Cubic YTlF6 from first principles

The starting structure is a calculated one from the Alexandria database (agm002390103).

The geometry is from HSE06 (VASP, 520 eV cutoff) under symmetry constraints. Single-point runs followed with G0W0@r2SCAN (VASP). Values from r2SCAN (VASP) follow a separate relaxation.

Computing times, on virtual CPUs of a shared Intel Xeon server
Method | k-points | One run
HSE06 (VASP) | 3×3×3 | not given
r2SCAN (VASP) | 5×5×5 | not given
MS2 (GPAW) | 5×5×5 | 2.5 min on 2 CPUs
r2SCAN-L (VASP) | 5×5×5 | not given
r2SCAN0 (VASP) | 3×3×3 | not given
G0W0@r2SCAN (VASP) | 4×4×4 | not given
evGW@r2SCAN (VASP) | 2×2×2 | not given
G0W0+BSE (VASP) | 4×4×4 | not given
One run is the wall time to compute the 8-atom cell from scratch, at fixed geometry with those k-points, plus any analysis of its bands, orbitals and charges, which differs between methods. Semilocal runs correct the energies, forces and stresses of HSE06 (VASP) for a coarse k-mesh, and a single run's time leaves them out. The time of a method with +BSE in its name includes its semilocal bands and screening, but not the run whose gap it borrows.

The G0W0@r2SCAN gap is rough, as its basis and k-mesh aren't fully converged. Spin-orbit coupling is left out of the properties listed below, though the crystal holds Tl. Optical values are for the mean permittivity over polarisations, from direct transitions, broadened by 0.1 eV or more, and lack excitons, local fields and phonons. They have a k-mesh of their own (10×10×10), which can leave them a few per cent off. For G0W0@r2SCAN they come from the transitions of r2SCAN, all moved by the difference between the direct gaps, which can jump by a few tenths of an eV where that gap changes its k-point or its bands. For HSE06 they come from its own bands, often on a coarser mesh. The onset of absorption is not the band gap. In tests on known crystals, it was typically 23% too low in PBEsol and 8% too low in r2SCAN, but 9% too high with the hybrid HSE06. In tests on transparent crystals, the index at 589 nm was typically 11% too high in PBEsol and 6% too high in r2SCAN, and 3 or 4% off with the hybrid HSE06. The HSE06 k-mesh is coarse, which can put its gap about 0.05 eV off.

Property | HSE06 | G0W0@r2SCAN | r2SCAN
Band gap (eV) | 6.26 | 7.97 | 4.90
Formation energy (eV/atom) | −3.103 | n/a | −3.182
Volume per atom (Å³) | 20.23 | n/a | 20.29
Onset of strong absorption (10 per μm), in eV | 6.88 | 8.64 | 5.43
Reflectance at 589 nm (%) | 2.5 | 2.3 | 3.3
Refractive index at 589 nm | 1.38 | 1.35 | 1.45

In HSE06 the gap is indirect; the conduction edge is mainly Tl s and F p. evGW@r2SCAN tends to overestimate gaps. The self-consistent evGW@r2SCAN in the program VASP gives a band gap of 9.32 eV. Excitons were added by the Bethe-Salpeter equation (G0W0+BSE, in VASP), on r2SCAN bands moved rigidly to the gap of G0W0@r2SCAN. In tests, such excitons' binding energies lay 10 to 90% above those of published calculations. The ions are held still. In a polar crystal their screening weakens the real binding, at times severalfold if it is well under 1 eV. The equation's k-mesh and limited bands can put its refractive index 5% off, or 10% near the absorption edge. Too narrow a borrowed gap puts the excitons too low by as much, and an index too high. In G0W0+BSE, the lowest direct exciton's binding energy is 2.75 eV, the lowest bright exciton's energy is 5.80 eV, the onset of strong absorption is 5.62 eV and the mean refractive index at 589 nm is 1.45. The binding energy counts from the smallest direct gap, and that exciton is dark or weak.

At 0 K, PBEsol in the program VASP finds it unstable, with imaginary vibration at the zone centre (down to 34i cm⁻¹).

The crystal is cubic (Fm-3m). Its primitive cell in POSCAR format:
YTlF6
1.0
0 4.3256 4.3256
4.3256 0 4.3256
4.3256 4.3256 0
F Y Tl
6 1 1
Direct
0.7506 0.2494 0.2494
0.2494 0.7506 0.7506
0.2494 0.7506 0.2494
0.7506 0.2494 0.7506
0.2494 0.2494 0.7506
0.7506 0.7506 0.2494
0.5 0.5 0.5
0 0 0

Y has 6 F at 2.17 Å; Tl has 6 F at 2.16 Å.